Orthorhombic CsCdI2Br from first principles

CsCdI2Br was modelled from CsPbI2Br (P21/m) by replacing Pb by Cd, then rearranging the Br and I atoms into a pattern of space group Fmmm.

The geometry is from PBEsol (GPAW, 550 eV cutoff) under symmetry constraints. Single-point runs followed with the hybrid HSE06 (VASP) and r2SCAN (Quantum ESPRESSO). Values from the machine-learned potential MACE-MPA-0 follow a separate relaxation.

Computing times, on virtual CPUs of a shared server
Method | k-points | One run
PBEsol (GPAW) | 4×4×4 | 5 min on 2 CPUs
r2SCAN (Quantum ESPRESSO) | 4×4×4 | not given
HSE06 (VASP) | 2×2×2 | not given
MACE-MPA-0 | n/a | under 1 s on 1 CPU
One run is the wall time to compute the 10-atom cell from scratch, at fixed geometry with those k-points, plus any analysis of its bands, orbitals and charges, which differs between methods.

A machine-learned potential finds that this structure, once disturbed, distorts and gains at least 52 meV per atom. Spin-orbit coupling is left out of the properties listed below, though the crystal holds I. The formation energy's elemental references include the Br2 molecule and the I2 molecule.

The crystal is orthorhombic, Fmmm (No. 69), with a = 8.393 Å, b = 11.597 Å, c = 15.517 Å. Its sites are I 8f (1/4, 1/4, 1/4), 8i (0, 0, 0.1180); Br 8i (0, 0, 0.3759); Cs 8e (1/4, 1/4, 0); Cd 8d (1/4, 0, 1/4). Cd has 2 Br at 2.87 and 4 I at 2.90 to 2.93 Å.

Property | Method and value
Band gap (eV) | PBEsol gives 1.22, HSE06 gives 2.35, r2SCAN gives 1.76
Formation energy (eV/atom) | PBEsol gives −1.180, MACE-MPA-0 gives −1.158
Volume per atom (Å³) | PBEsol gives 37.76, MACE-MPA-0 gives 41.37

In PBEsol the gap is nearly direct in this ordered cell; the valence edge is mainly I p.

At 0 K, PBEsol finds a vibration that is very soft or unstable. In PBEsol another ordering, of space group Pmmm, lies 18 meV/atom lower.